Relaxed structures from a DFT study of Sb on Si's site in Si3N4 (P31c)

They can include metastable forms and reference structures, such as a clean host or a free molecule. Learned potentials proposed many of the starting structures, and made any amorphous part.

A periodic cell (N48SbSi35, net moment 1 μB), relaxed in HSE06:
84
Lattice="3.8763 -6.7139 5.6197 -7.7525 0 5.6197 -3.8763 -6.7139 -5.6197" pbc="T T T"
N -3.854 -6.744 -3.971
N -2.663 -8.889 -2.588
N -6.332 -6.666 -2.593
N -2.548 -4.626 -2.574
N -5.032 -9.323 -1.292
N -8.779 -6.385 -1.268
N -1.033 -6.41 -1.262
N -1.147 -2.63 -1.273
Si -3.609 -8.343 -1.211
N -3.903 -6.646 -1.207
Si -5.53 -6.102 -1.153
N -5.634 -4.375 -1.168
Si -2.546 -5.579 -1.139
Sb -1.552 -10.164 -0.013
Si -6.171 -9.589 -0.003
Si -7.974 -7.257 -0.002
Si -0.248 -7.267 0.018
Si -5.225 -3.231 0.043
Si -2.3 -2.876 0.004
N -2.749 -8.565 0.225
N -6.334 -6.736 0.225
N -2.675 -4.556 0.234
N -5.571 -9.015 1.536
N -8.777 -7.027 1.535
N -1.056 -6.997 1.544
N -1.678 -2.301 1.532
Si -10.293 -7.865 1.641
N -5.019 -4.045 1.555
Si -1.623 -0.562 1.64
Si 0.365 -11.768 1.71
Si -2.604 -7.745 1.695
Si -5.525 -7.279 1.657
N -3.922 -6.644 1.705
Si -3.569 -4.969 1.666
N -1.06 -10.832 1.823
N -3.856 -11.162 2.508
N -7.731 -4.487 2.491
N -0.008 -4.504 2.47
Si 1.568 -3.864 2.679
Si -4.099 -12.849 2.817
Si -5.223 -10.145 2.81
Si -7.987 -6.165 2.824
Si -0.228 -6.19 2.816
Si -6.175 -3.826 2.803
Si -9.064 -3.445 2.808
Si -1.337 -3.44 2.802
Si -2.312 -10.511 2.931
N -6.483 -11.324 3.014
N -2.691 -8.817 3.048
N 1.354 -6.865 3.001
N -6.351 -6.701 3.044
N -2.62 -4.582 3.042
N -6.539 -2.144 3.024
N 2.39 -4.637 3.962
Si 2.268 -6.29 4.339
N -5.554 -4.405 4.315
Si -6.456 -12.317 4.444
N -5.042 -9.34 4.352
N -1.031 -6.394 4.351
Si -3.582 -8.399 4.479
N -3.885 -6.699 4.481
Si -5.518 -6.135 4.456
Si -2.562 -5.577 4.463
Si -7.412 -1.744 4.46
N -7.751 -8.937 5.316
N 0.006 -8.929 5.322
N -3.856 -2.217 5.27
Si -6.198 -9.617 5.62
Si -0.215 -7.241 5.626
Si -5.188 -3.265 5.556
N -6.618 -11.302 5.834
N -6.347 -6.739 5.838
N 1.447 -6.712 5.811
N -2.658 -4.561 5.842
N -6.477 -2.138 5.836
N -2.625 -8.787 5.853
N -5.528 -9.065 7.128
N -5.025 -4.088 7.052
Si -5.515 -7.334 7.232
N -1.024 -6.992 7.158
Si -2.559 -7.811 7.279
N -3.895 -6.709 7.281
Si -3.572 -5.005 7.262
N -3.845 -6.783 10.074

A periodic cell (N48SbSi35, charge -1), relaxed in HSE06:
84
Lattice="3.8763 -6.7139 5.6197 -7.7525 0 5.6197 -3.8763 -6.7139 -5.6197" pbc="T T T"
N -3.861 -6.71 -3.993
N -2.683 -8.854 -2.613
N -6.33 -6.697 -2.58
N -2.658 -4.554 -2.622
N -1.633 -11.267 -1.411
N -5.026 -9.297 -1.3
N -8.784 -6.415 -1.251
N -1.034 -6.358 -1.288
N -1.145 -2.628 -1.296
Si -3.555 -8.336 -1.201
N -3.874 -6.652 -1.202
Si -5.504 -6.13 -1.15
Si -2.549 -5.543 -1.194
N -5.564 -4.395 -1.157
Si -6.159 -9.586 -0.002
Si -7.964 -7.268 0.014
Si -0.207 -7.312 -0.047
Si -2.281 -2.881 -0.006
Si -5.201 -3.248 0.066
Sb -2.793 -10.809 0.225
N -2.757 -8.75 0.223
N -6.312 -6.759 0.225
N -2.67 -4.556 0.215
N -5.553 -9.034 1.549
N -8.763 -7.024 1.539
N -1.033 -7.003 1.501
N -1.662 -2.308 1.524
Si 0.257 -11.691 1.61
Si -10.3 -7.831 1.634
Si -2.537 -7.832 1.634
N -5.004 -4.076 1.571
Si -1.607 -0.573 1.646
N -1.294 -10.94 1.663
Si -5.484 -7.289 1.661
N -3.864 -6.694 1.673
Si -3.539 -5.006 1.651
N -7.747 -4.469 2.486
N 0.029 -4.485 2.497
N -3.859 -11.166 2.641
Si -7.968 -6.155 2.819
Si -0.21 -6.187 2.772
Si -6.177 -3.831 2.813
Si 1.615 -3.828 2.79
Si -9.108 -3.427 2.76
Si -1.31 -3.437 2.8
Si -4.097 -12.872 2.856
Si -5.236 -10.133 2.864
N -6.478 -11.335 3.023
Si -2.275 -10.513 2.978
N 1.39 -6.827 2.989
N -6.312 -6.655 3.024
N -2.594 -4.589 3.026
N -6.52 -2.141 3.018
N -2.639 -8.824 3.061
N -1.011 -6.412 4.328
Si 2.288 -6.254 4.33
N -5.544 -4.381 4.335
N -5.012 -9.326 4.367
Si -2.54 -5.585 4.445
Si -7.409 -1.736 4.444
Si -6.449 -12.296 4.473
Si -3.564 -8.398 4.474
N -3.865 -6.694 4.468
Si -5.502 -6.115 4.466
N -7.703 -8.864 5.154
N 0.019 -8.941 5.332
N -3.853 -2.23 5.302
Si -6.293 -9.564 5.575
Si -0.216 -7.26 5.615
Si -5.197 -3.267 5.608
N -6.566 -11.286 5.838
N 1.459 -6.754 5.802
N -2.643 -4.564 5.829
N -6.478 -2.119 5.831
N -2.595 -8.791 5.852
N -6.331 -6.629 5.859
N -5.538 -9.033 7.1
N -4.998 -4.073 7.132
Si -5.511 -7.312 7.203
N -1.008 -6.982 7.158
Si -2.549 -7.81 7.275
N -3.873 -6.702 7.267
Si -3.542 -5.004 7.258
N -3.839 -6.765 10.049

A periodic cell (N48SbSi35, charge -2, net moment 1 μB), relaxed in HSE06:
84
Lattice="3.8763 -6.7139 5.6197 -7.7525 0 5.6197 -3.8763 -6.7139 -5.6197" pbc="T T T"
N -3.858 -6.709 -4.006
N -2.665 -8.832 -2.621
N -6.333 -6.694 -2.595
N -2.626 -4.579 -2.619
N -1.534 -11.304 -1.415
N -5.116 -9.218 -1.328
N -8.784 -6.423 -1.262
N -1.023 -6.357 -1.276
N -1.138 -2.641 -1.298
Si -3.551 -8.388 -1.19
N -3.871 -6.669 -1.206
Si -5.494 -6.134 -1.168
Si -2.551 -5.561 -1.191
N -5.578 -4.398 -1.176
Si -6.18 -9.57 -0.006
Si -7.964 -7.259 0.008
Si -0.211 -7.318 -0.035
Si -5.213 -3.261 0.047
Si -2.282 -2.88 -0.01
Sb -2.906 -10.745 0.07
N -6.311 -6.755 0.219
N -2.669 -4.558 0.214
N -2.76 -8.695 0.261
N -5.565 -9.029 1.55
N -8.76 -7.012 1.532
N -1.024 -6.988 1.518
N -1.663 -2.313 1.521
Si 0.252 -11.681 1.616
Si -10.299 -7.822 1.627
N -5.002 -4.072 1.564
Si -1.604 -0.571 1.637
N -1.238 -10.91 1.661
Si -2.533 -7.812 1.666
Si -5.484 -7.285 1.657
N -3.871 -6.68 1.696
Si -3.538 -5.001 1.652
N -7.733 -4.472 2.482
N 0.026 -4.476 2.516
N -3.867 -11.165 2.658
Si -4.094 -12.86 2.845
Si -7.971 -6.154 2.823
Si -0.199 -6.176 2.786
Si -6.166 -3.834 2.812
Si -9.1 -3.44 2.761
Si -1.319 -3.424 2.812
Si -2.263 -10.522 2.917
Si -5.229 -10.135 2.863
Si 1.613 -3.817 2.859
N -6.474 -11.336 3.019
N 1.392 -6.836 2.998
N -6.314 -6.655 3.025
N -2.599 -4.587 3.03
N -6.511 -2.148 3.017
N -2.64 -8.824 3.07
N -1.014 -6.412 4.336
Si 2.312 -6.272 4.34
N -5.545 -4.387 4.34
N -5.021 -9.317 4.366
Si -7.4 -1.753 4.446
Si -6.449 -12.298 4.47
Si -3.566 -8.405 4.473
N -3.863 -6.695 4.477
Si -5.503 -6.123 4.471
Si -2.542 -5.58 4.453
N -7.7 -8.862 5.154
N 0.01 -8.952 5.326
N -3.878 -2.228 5.32
Si -6.296 -9.572 5.577
Si -0.206 -7.266 5.614
Si -5.209 -3.278 5.63
N -6.545 -11.294 5.84
N 1.473 -6.804 5.782
N -2.658 -4.555 5.833
N -6.486 -2.131 5.839
N -2.602 -8.797 5.854
N -6.33 -6.633 5.865
N -5.536 -9.041 7.103
Si -5.512 -7.317 7.21
N -1.007 -6.989 7.154
N -5.016 -4.075 7.152
Si -2.547 -7.813 7.275
N -3.874 -6.705 7.271
Si -3.559 -4.999 7.269
N -3.817 -6.791 10.05

A periodic cell (N48SbSi35, charge -3), relaxed in HSE06:
84
Lattice="3.8763 -6.7139 5.6197 -7.7525 0 5.6197 -3.8763 -6.7139 -5.6197" pbc="T T T"
N -3.867 -6.696 -4.033
N -2.631 -8.762 -2.669
N -6.33 -6.695 -2.605
N -2.604 -4.604 -2.622
N -1.437 -11.346 -1.426
N -5.168 -9.197 -1.345
N -8.783 -6.424 -1.271
N -1.013 -6.355 -1.273
N -1.138 -2.65 -1.3
Si -3.508 -8.488 -1.2
N -3.862 -6.708 -1.212
Si -5.472 -6.152 -1.178
Si -2.561 -5.59 -1.194
N -5.586 -4.411 -1.173
Sb -2.922 -10.694 -0.074
Si -6.193 -9.567 -0.011
Si -7.958 -7.253 -0.001
Si -0.22 -7.318 -0.026
Si -5.221 -3.27 0.04
Si -2.289 -2.884 -0.013
N -6.305 -6.76 0.212
N -2.676 -4.567 0.207
N -2.755 -8.66 0.302
N -5.57 -9.031 1.549
N -8.756 -6.977 1.51
N -1.022 -6.978 1.53
N -1.67 -2.322 1.517
Si 0.25 -11.673 1.615
Si -10.296 -7.786 1.587
Si -3.543 -5 1.649
N -5.004 -4.07 1.565
Si -1.602 -0.578 1.631
N -1.2 -10.883 1.685
Si -2.533 -7.798 1.695
Si -5.484 -7.288 1.652
N -3.878 -6.671 1.718
N -7.724 -4.468 2.484
N 0.018 -4.468 2.51
N -3.862 -11.161 2.667
Si -4.088 -12.852 2.84
Si -0.192 -6.159 2.789
Si -7.973 -6.15 2.821
Si -6.16 -3.834 2.819
Si -9.099 -3.449 2.762
Si -1.335 -3.427 2.817
Si -2.252 -10.523 2.901
Si -5.224 -10.139 2.858
N -6.467 -11.341 3.017
N 1.386 -6.846 3.009
N -6.316 -6.657 3.023
N -2.612 -4.593 3.032
Si 1.58 -3.762 2.976
N -6.507 -2.15 3.011
N -2.641 -8.822 3.088
N -1.019 -6.408 4.338
Si 2.325 -6.286 4.349
N -5.026 -9.315 4.364
N -5.549 -4.386 4.354
Si -7.396 -1.764 4.438
Si -6.454 -12.3 4.468
Si -3.569 -8.409 4.48
N -3.87 -6.7 4.487
Si -5.509 -6.123 4.474
Si -2.552 -5.58 4.459
N -7.695 -8.859 5.158
N 0 -8.958 5.318
N -3.895 -2.227 5.336
Si -6.295 -9.578 5.579
Si -0.203 -7.268 5.609
Si -5.22 -3.284 5.668
N -6.529 -11.296 5.84
N 1.478 -6.845 5.773
N -2.684 -4.553 5.836
N -6.49 -2.127 5.827
N -2.608 -8.801 5.862
N -6.331 -6.639 5.869
N -5.537 -9.043 7.108
Si -5.517 -7.316 7.22
N -1.003 -6.987 7.15
N -5.04 -4.064 7.19
Si -2.546 -7.808 7.274
N -3.877 -6.703 7.277
Si -3.59 -4.984 7.286
N -3.803 -6.812 10.044

A periodic cell (N48SbSi35, charge -4, net moment 1 μB), relaxed in HSE06:
84
Lattice="3.8763 -6.7139 5.6197 -7.7525 0 5.6197 -3.8763 -6.7139 -5.6197" pbc="T T T"
N -3.73 -6.827 -4.129
Si -5.476 -7.033 -3.875
N -2.647 -8.868 -2.632
N -2.592 -4.59 -2.604
N -6.569 -7.079 -2.444
N -1.67 -11.222 -1.481
Si -5.511 -6.014 -1.421
N -4.964 -9.354 -1.276
N -8.859 -6.509 -1.275
N -1.021 -6.395 -1.284
N -1.159 -2.603 -1.274
Si -3.525 -8.349 -1.208
N -3.883 -6.665 -1.222
Si -2.565 -5.566 -1.183
N -5.766 -4.288 -1.105
Si -6.118 -9.582 -0.004
Si -7.895 -7.265 -0.05
Si -0.268 -7.322 0
Si -5.273 -3.204 0.049
Si -2.295 -2.82 0.04
N -2.61 -8.557 0.159
N -6.278 -6.706 0.157
N -2.669 -4.53 0.213
Sb -1.374 -10.309 0.52
N -5.535 -9.008 1.539
N -8.684 -7.085 1.519
N -1.044 -6.986 1.547
N -1.656 -2.242 1.531
Si 0.252 -11.792 1.649
Si -10.227 -7.893 1.59
Si -2.595 -7.784 1.65
Si -5.502 -7.243 1.588
Si -3.56 -4.95 1.641
N -5.012 -4.002 1.579
N -3.894 -6.625 1.677
N -0.013 -4.472 2.433
N -1.317 -12.067 2.495
N -7.735 -4.472 2.51
N -3.92 -11.248 2.603
Si -2.295 -10.581 2.813
Si -5.206 -10.15 2.839
Si -7.969 -6.169 2.801
Si -0.227 -6.147 2.801
Si -6.183 -3.801 2.813
Si 1.57 -3.835 2.759
Si -9.096 -3.438 2.807
Si -1.326 -3.383 2.773
Si -4.136 -12.956 2.862
N -6.518 -11.294 3.044
N -2.783 -8.796 3.029
N 1.365 -6.791 3.018
N -6.319 -6.674 3.012
N -2.614 -4.555 3.03
N -6.571 -2.122 3.015
N -5.055 -9.282 4.348
N -1.03 -6.372 4.345
N -5.546 -4.396 4.316
Si 2.234 -6.16 4.402
Si -5.523 -6.128 4.45
Si -6.43 -12.294 4.488
Si -3.594 -8.375 4.451
N -3.887 -6.659 4.488
Si -2.558 -5.553 4.451
Si -7.433 -1.688 4.463
N -7.691 -8.958 5.335
N -0.016 -8.912 5.344
N -3.818 -2.252 5.29
Si -6.158 -9.648 5.641
Si -0.221 -7.224 5.641
Si -5.164 -3.276 5.572
N -6.359 -6.707 5.834
N 1.416 -6.709 5.828
N -2.648 -4.556 5.849
N -6.447 -2.164 5.783
N -6.278 -11.34 5.872
N -2.659 -8.742 5.852
N -5.502 -9.019 7.148
N -1.091 -6.969 7.135
N -5.026 -4.08 7.091
Si -5.537 -7.293 7.243
Si -2.6 -7.787 7.268
N -3.916 -6.673 7.278
Si -3.564 -4.98 7.28
N -3.88 -6.717 10.045

A periodic cell (N48SbSi35, charge -5), relaxed in HSE06:
84
Lattice="3.8763 -6.7139 5.6197 -7.7525 0 5.6197 -3.8763 -6.7139 -5.6197" pbc="T T T"
N -3.721 -6.816 -4.13
Si -5.466 -7.016 -3.901
N -2.644 -8.877 -2.637
N -2.631 -4.561 -2.612
N -6.574 -7.074 -2.476
Si -5.517 -6 -1.456
N -3.903 -6.652 -1.251
N -8.832 -6.488 -1.278
N -1.042 -6.373 -1.312
N -1.152 -2.622 -1.291
N -4.948 -9.35 -1.248
Si -3.517 -8.333 -1.207
Si -2.586 -5.552 -1.202
N -5.719 -4.26 -1.154
Si -7.873 -7.25 -0.068
Si -6.131 -9.627 0.015
Si -0.356 -7.356 -0.015
Si -5.264 -3.182 0.027
Si -2.283 -2.823 0.036
N -2.528 -8.393 0.13
N -6.273 -6.662 0.147
N -2.667 -4.529 0.211
Sb -1.49 -10.345 0.433
N -5.532 -8.991 1.531
N -8.675 -7.096 1.499
N -5.017 -3.997 1.546
N -1.632 -2.255 1.529
Si 0.223 -11.754 1.619
Si -10.222 -7.897 1.566
Si -5.507 -7.226 1.577
N -1.05 -6.95 1.561
Si -2.591 -7.739 1.663
N -3.907 -6.6 1.693
Si -3.558 -4.933 1.65
N -1.333 -12.064 2.45
N -7.759 -4.476 2.468
N 0.007 -4.486 2.529
N -3.894 -11.233 2.586
Si 1.594 -3.833 2.668
Si -4.14 -12.935 2.843
Si -2.281 -10.553 2.771
Si -5.189 -10.15 2.818
Si -7.978 -6.171 2.784
Si -0.234 -6.174 2.84
Si -6.205 -3.806 2.76
Si -9.118 -3.44 2.78
Si -1.32 -3.382 2.805
N -6.437 -11.316 3.05
N -2.783 -8.775 3.02
N 1.299 -6.926 3.045
N -6.334 -6.67 3.002
N -2.62 -4.54 3.048
N -6.576 -2.127 2.973
N -5.055 -9.284 4.333
Si 2.3 -6.212 4.314
N -5.561 -4.388 4.255
Si -3.607 -8.359 4.442
N -1.064 -6.368 4.366
Si -7.42 -1.716 4.432
Si -6.411 -12.298 4.497
N -3.914 -6.651 4.494
Si -5.552 -6.123 4.454
Si -2.593 -5.52 4.518
N -3.783 -2.216 5.221
N -7.719 -8.971 5.285
N 0.001 -8.897 5.348
Si -5.134 -3.229 5.456
Si -6.193 -9.651 5.604
Si -0.212 -7.205 5.631
N -6.429 -2.142 5.739
N -2.659 -8.728 5.835
N -6.412 -6.711 5.822
N 1.444 -6.694 5.773
N -6.29 -11.341 5.876
N -2.714 -4.552 5.909
N -5.082 -3.981 6.947
N -5.532 -9.038 7.114
N -1.093 -6.962 7.124
Si -2.626 -7.752 7.246
Si -5.595 -7.321 7.228
N -3.981 -6.686 7.293
Si -3.822 -4.957 7.565
N -5.083 -4.768 9.16
N -3.828 -6.765 10.055

A periodic cell (N48SbSi35, charge +1), relaxed in DD-RSH-CAM:
84
Lattice="3.8763 -6.7139 5.6197 -7.7525 0 5.6197 -3.8763 -6.7139 -5.6197" pbc="T T T"
N -3.864 -6.744 -3.968
N -2.668 -8.884 -2.589
N -6.33 -6.67 -2.591
N -2.585 -4.611 -2.589
N -1.724 -11.265 -1.448
N -5.05 -9.336 -1.291
N -8.788 -6.386 -1.258
N -1.026 -6.385 -1.268
N -1.159 -2.616 -1.268
Si -3.614 -8.387 -1.209
N -3.887 -6.69 -1.184
Si -5.52 -6.125 -1.154
Si -2.558 -5.58 -1.153
N -5.593 -4.394 -1.22
Sb -1.306 -10.044 -0.038
Si -6.184 -9.592 0.004
Si -7.979 -7.259 0.011
Si -0.191 -7.166 0.012
Si -5.222 -3.258 0.03
Si -2.309 -2.884 0.009
N -2.726 -8.745 0.219
N -6.333 -6.748 0.22
N -2.688 -4.567 0.22
N -5.566 -9.023 1.538
N -8.785 -7.011 1.543
N -1.039 -7.028 1.525
N -5.035 -4.08 1.546
N -1.69 -2.315 1.538
Si -10.297 -7.856 1.641
Si -5.518 -7.289 1.65
Si -3.575 -4.999 1.649
Si 0.352 -11.779 1.694
N -1.14 -10.89 1.697
Si -2.588 -7.798 1.664
N -3.896 -6.693 1.656
Si -1.633 -0.585 1.65
N -3.881 -11.185 2.516
N -7.741 -4.473 2.513
N -0.037 -4.504 2.465
Si 1.521 -3.857 2.705
Si -4.101 -12.87 2.824
Si -5.228 -10.151 2.809
Si -7.972 -6.151 2.817
Si -0.24 -6.186 2.816
Si -6.175 -3.82 2.811
Si -1.368 -3.452 2.803
Si -9.075 -3.435 2.823
Si -2.338 -10.541 2.898
N -6.512 -11.309 3.024
N -2.671 -8.844 3.026
N 1.385 -6.767 3.001
N -6.331 -6.679 3.034
N -2.631 -4.61 3.027
N -6.555 -2.14 3.024
N -4.995 -9.35 4.345
N -5.548 -4.39 4.328
Si -6.455 -12.311 4.437
N -1.029 -6.406 4.351
Si 2.233 -6.265 4.403
Si -5.491 -6.116 4.443
Si -3.544 -8.401 4.46
N -3.871 -6.709 4.459
Si -2.559 -5.585 4.456
Si -7.426 -1.721 4.458
N 0 -8.947 5.331
N -7.615 -8.824 5.257
N -3.873 -2.224 5.319
Si -6.107 -9.592 5.624
Si -0.232 -7.267 5.635
Si -5.207 -3.269 5.597
N -6.667 -11.251 5.809
N -2.61 -8.799 5.841
N 1.426 -6.753 5.832
N -6.305 -6.683 5.849
N -2.676 -4.563 5.831
N -6.487 -2.12 5.835
N -5.527 -9.035 7.147
N -5.04 -4.101 7.114
Si -5.493 -7.296 7.247
N -1.027 -7.007 7.167
Si -2.556 -7.825 7.273
N -3.874 -6.705 7.276
Si -3.564 -5.007 7.252
N -3.873 -6.742 10.072

A periodic cell (N48SbSi35, net moment 1 μB), relaxed in DD-RSH-CAM:
84
Lattice="3.8763 -6.7139 5.6197 -7.7525 0 5.6197 -3.8763 -6.7139 -5.6197" pbc="T T T"
N -3.853 -6.746 -3.975
N -2.674 -8.89 -2.595
N -6.33 -6.659 -2.6
N -2.545 -4.633 -2.582
N -5.034 -9.321 -1.29
N -8.779 -6.391 -1.266
N -1.032 -6.409 -1.262
N -1.149 -2.629 -1.271
Si -3.61 -8.342 -1.211
N -3.905 -6.647 -1.212
Si -5.529 -6.102 -1.157
N -5.629 -4.375 -1.172
Si -2.548 -5.581 -1.144
Sb -1.554 -10.162 -0.002
Si -6.171 -9.588 0.001
Si -7.973 -7.26 0.002
Si -0.245 -7.261 0.021
Si -5.226 -3.234 0.044
Si -2.302 -2.878 0.007
N -2.733 -8.547 0.215
N -6.331 -6.746 0.217
N -2.685 -4.556 0.226
N -5.569 -9.016 1.539
N -8.776 -7.026 1.539
N -1.053 -6.993 1.548
N -1.678 -2.304 1.534
Si -10.292 -7.865 1.637
N -5.023 -4.048 1.555
Si -1.621 -0.565 1.638
Si 0.364 -11.771 1.706
Si -2.602 -7.741 1.691
Si -5.523 -7.279 1.652
N -3.921 -6.644 1.699
Si -3.572 -4.97 1.662
N -1.065 -10.843 1.819
N -3.861 -11.165 2.529
N -7.733 -4.484 2.508
N -0.008 -4.501 2.485
Si 1.567 -3.867 2.687
Si -4.099 -12.851 2.821
Si -5.224 -10.145 2.816
Si -7.985 -6.161 2.826
Si -0.227 -6.186 2.819
Si -6.176 -3.826 2.806
Si -9.067 -3.445 2.813
Si -1.338 -3.442 2.806
Si -2.314 -10.515 2.929
N -6.479 -11.332 3.009
N -2.7 -8.821 3.04
N 1.363 -6.844 2.995
N -6.347 -6.689 3.034
N -2.615 -4.591 3.034
N -6.55 -2.148 3.017
N 2.389 -4.63 3.974
Si 2.27 -6.284 4.341
N -5.553 -4.401 4.319
Si -6.456 -12.319 4.443
N -5.044 -9.336 4.355
N -1.029 -6.398 4.353
Si -5.516 -6.132 4.45
Si -3.58 -8.398 4.474
N -3.885 -6.699 4.474
Si -2.561 -5.579 4.459
Si -7.414 -1.741 4.456
N -7.746 -8.932 5.334
N 0.005 -8.932 5.337
N -3.856 -2.22 5.29
Si -6.195 -9.617 5.625
Si -0.217 -7.246 5.629
Si -5.188 -3.266 5.565
N -6.623 -11.3 5.83
N -2.619 -8.784 5.846
N -6.34 -6.749 5.829
N 1.447 -6.731 5.805
N -2.668 -4.56 5.834
N -6.471 -2.13 5.828
N -5.531 -9.063 7.133
N -5.029 -4.091 7.059
Si -5.513 -7.331 7.23
N -1.024 -6.994 7.162
Si -2.56 -7.813 7.275
N -3.893 -6.708 7.274
Si -3.571 -5.006 7.258
N -3.847 -6.781 10.067

A periodic cell (N48SbSi35, charge -1), relaxed in DD-RSH-CAM:
84
Lattice="3.8763 -6.7139 5.6197 -7.7525 0 5.6197 -3.8763 -6.7139 -5.6197" pbc="T T T"
N -3.862 -6.713 -3.996
N -2.694 -8.858 -2.619
N -6.328 -6.689 -2.585
N -2.646 -4.564 -2.626
N -1.642 -11.272 -1.419
N -5.031 -9.298 -1.3
N -1.033 -6.361 -1.286
N -1.147 -2.626 -1.291
Si -3.562 -8.336 -1.205
N -3.875 -6.652 -1.205
N -8.784 -6.417 -1.249
Si -5.503 -6.128 -1.152
Si -2.548 -5.546 -1.195
N -5.564 -4.393 -1.157
Si -6.16 -9.587 0.002
Si -7.964 -7.268 0.017
Si -0.2 -7.306 -0.041
Si -2.284 -2.881 -0.002
Si -5.201 -3.247 0.067
Sb -2.761 -10.793 0.225
N -2.756 -8.739 0.215
N -6.31 -6.766 0.22
N -2.68 -4.554 0.209
N -8.763 -7.023 1.541
N -1.033 -7.001 1.504
N -1.664 -2.31 1.527
Si 0.261 -11.696 1.611
N -5.553 -9.034 1.551
Si -10.3 -7.832 1.632
Si -2.539 -7.829 1.63
Si -3.542 -5.006 1.648
N -5.008 -4.075 1.571
Si -1.607 -0.575 1.644
N -1.288 -10.943 1.674
Si -5.485 -7.289 1.658
N -3.866 -6.693 1.668
N -7.746 -4.469 2.503
N 0.023 -4.486 2.505
N -3.861 -11.169 2.654
Si -7.968 -6.153 2.822
Si -0.212 -6.186 2.777
Si -6.177 -3.83 2.816
Si 1.606 -3.832 2.784
Si -9.104 -3.427 2.766
Si -1.313 -3.439 2.803
Si -4.097 -12.872 2.858
Si -5.233 -10.135 2.865
N -6.473 -11.34 3.018
Si -2.282 -10.518 2.981
N 1.393 -6.815 2.981
N -6.309 -6.646 3.018
N -2.591 -4.597 3.019
N -6.531 -2.143 3.013
N -2.65 -8.829 3.052
N -1.011 -6.414 4.332
Si 2.284 -6.256 4.328
N -5.542 -4.379 4.336
N -5.011 -9.326 4.366
Si -2.539 -5.585 4.443
Si -7.411 -1.733 4.442
Si -6.45 -12.298 4.469
Si -3.563 -8.398 4.469
N -3.863 -6.694 4.462
Si -5.499 -6.113 4.462
N -7.69 -8.856 5.179
N 0.018 -8.939 5.346
N -3.853 -2.231 5.319
Si -6.285 -9.565 5.582
Si -0.215 -7.259 5.62
Si -5.196 -3.266 5.611
N -6.575 -11.286 5.832
N -2.59 -8.785 5.845
N 1.461 -6.763 5.798
N -2.655 -4.563 5.823
N -6.471 -2.111 5.825
N -6.321 -6.635 5.853
N -5.534 -9.034 7.106
N -5.002 -4.075 7.132
Si -5.508 -7.312 7.201
N -1.007 -6.984 7.162
Si -2.549 -7.811 7.271
N -3.871 -6.703 7.263
Si -3.544 -5.005 7.256
N -3.843 -6.764 10.045

A periodic cell (N48SbSi35, charge -2, net moment 1 μB), relaxed in DD-RSH-CAM:
84
Lattice="3.8763 -6.7139 5.6197 -7.7525 0 5.6197 -3.8763 -6.7139 -5.6197" pbc="T T T"
N -3.86 -6.711 -4.008
N -2.678 -8.837 -2.631
N -6.329 -6.687 -2.598
N -2.616 -4.588 -2.624
N -1.542 -11.31 -1.431
N -5.119 -9.224 -1.328
N -8.784 -6.424 -1.256
N -1.023 -6.361 -1.275
N -1.141 -2.638 -1.292
Si -3.556 -8.391 -1.196
N -3.872 -6.673 -1.21
Si -5.493 -6.134 -1.167
Si -2.553 -5.565 -1.194
N -5.578 -4.399 -1.169
Si -6.181 -9.572 -0.003
Si -7.964 -7.261 0.015
Si -0.204 -7.308 -0.029
Si -2.287 -2.881 -0.005
Sb -2.867 -10.728 0.052
Si -5.212 -3.26 0.05
N -6.309 -6.764 0.215
N -2.68 -4.559 0.207
N -2.756 -8.681 0.253
N -8.761 -7.011 1.536
N -1.025 -6.986 1.521
N -1.666 -2.315 1.522
Si 0.253 -11.684 1.616
N -5.561 -9.032 1.551
Si -10.301 -7.821 1.623
Si -3.542 -5 1.649
N -5.008 -4.072 1.566
Si -1.604 -0.573 1.635
N -1.238 -10.916 1.677
Si -2.536 -7.807 1.662
Si -5.484 -7.287 1.654
N -3.873 -6.677 1.691
N -7.735 -4.471 2.5
N 0.019 -4.478 2.52
N -3.868 -11.168 2.674
Si -7.97 -6.153 2.826
Si -0.201 -6.175 2.789
Si -6.169 -3.833 2.816
Si 1.603 -3.821 2.849
Si -9.099 -3.44 2.768
Si -1.323 -3.427 2.813
Si -4.093 -12.862 2.853
Si -2.267 -10.526 2.927
Si -5.227 -10.138 2.865
N -6.47 -11.342 3.016
N 1.394 -6.825 2.99
N -6.311 -6.648 3.02
N -2.596 -4.596 3.024
N -6.523 -2.149 3.012
N -2.653 -8.829 3.059
N -1.013 -6.414 4.338
Si 2.306 -6.272 4.338
N -5.543 -4.382 4.342
N -5.018 -9.318 4.366
Si -2.542 -5.583 4.449
Si -7.403 -1.747 4.443
Si -6.45 -12.3 4.469
Si -3.563 -8.405 4.469
N -3.862 -6.697 4.471
Si -5.499 -6.119 4.466
N -7.685 -8.852 5.18
N 0.009 -8.951 5.339
N -3.877 -2.228 5.335
Si -6.286 -9.572 5.584
Si -0.207 -7.267 5.618
Si -5.207 -3.274 5.633
N -6.554 -11.291 5.835
N -2.596 -8.791 5.849
N 1.471 -6.812 5.779
N -2.668 -4.555 5.825
N -6.479 -2.121 5.829
N -6.319 -6.638 5.859
N -5.531 -9.04 7.111
Si -5.508 -7.316 7.209
N -1.004 -6.988 7.159
N -5.018 -4.077 7.15
Si -2.545 -7.812 7.272
N -3.87 -6.705 7.267
Si -3.558 -4.999 7.266
N -3.823 -6.787 10.045
